Relaxed structures: Zn2As3I

Films of Zn2As3I with (001) faces were cut to different thicknesses. Each has the bulk's composition, and bare surfaces. Indices refer to the conventional cell of the ordered crystal (C2/c). The in-plane lattice was held at the bulk's, and all atoms relaxed.

The (001) surface of Zn2As3I (C2/c), 3.9 Å film, relaxed in PBE (VASP):
6
Lattice="6.1921 -0.0013 0 -0.9076 6.1253 0 0 0 16.338" pbc="T T F"
As 1.756 1.914 6.846
As 3.362 0.528 8.169
Zn 5.933 0.98 8.169
Zn 2.384 4.044 8.169
I 5.139 4.337 8.169
As 1.756 1.914 9.492

The (001) surface of Zn2As3I (C2/c), 7.7 Å film, relaxed in PBE (VASP):
12
Lattice="6.1921 -0.0013 0 -0.9076 6.1253 0 0 0 20.1901" pbc="T T F"
As 2.986 2.412 6.467
Zn 1.892 4.136 7.836
As 3.179 0.596 8.052
I 5.346 4.112 8.068
Zn 5.424 0.825 9.141
As 1.602 1.051 9.923
As 2.229 3.389 10.267
Zn 4.6 3.613 11.049
I 4.677 0.326 12.122
As 0.652 3.844 12.138
Zn 1.939 0.303 12.354
As 0.846 2.028 13.723

The (001) surface of Zn2As3I (C2/c), 11.6 Å film, relaxed in PBE (VASP):
18
Lattice="6.1921 -0.0013 0 -0.9076 6.1253 0 0 0 24.0421" pbc="T T F"
As 2.97 2.408 6.446
I 5.505 4.068 7.74
Zn 2.042 4.19 7.867
As 3.222 0.646 8.082
Zn 5.432 1.469 8.903
As 1.514 1.107 9.867
As 2.271 3.394 10.311
Zn 4.306 3.11 11.797
I 4.647 0.307 12.021
As 0.511 3.876 12.021
Zn 1.824 0.233 12.245
As 1.245 2.205 13.731
As 3.396 3.288 14.175
Zn 2.704 5.485 15.139
As 4.102 1.666 15.96
Zn 0.424 2.314 16.175
I 0.144 5.033 16.303
As 2.322 1.657 17.596

The (001) surface of Zn2As3I (C2/c), 15.4 Å film, relaxed in PBE (VASP):
24
Lattice="6.1921 -0.0013 0 -0.9076 6.1253 0 0 0 27.8942" pbc="T T F"
As 2.967 2.372 6.448
I 5.521 4.036 7.758
Zn 2.063 4.159 7.877
As 3.247 0.612 8.085
Zn 5.455 1.431 8.906
As 1.538 1.06 9.864
As 2.295 3.347 10.319
Zn 4.33 3.072 11.812
I 4.668 0.275 12.014
As 0.532 3.846 12.016
Zn 1.878 0.186 12.236
As 1.29 2.166 13.704
As 3.419 3.291 14.19
Zn 2.831 5.27 15.658
As 4.176 1.611 15.878
I 0.04 5.181 15.88
Zn 0.378 2.385 16.082
As 2.414 2.109 17.575
As 3.17 4.396 18.03
Zn 5.446 4.024 18.988
As 1.461 4.845 19.809
Zn 2.646 1.297 20.017
I 5.38 1.419 20.136
As 1.741 3.084 21.446
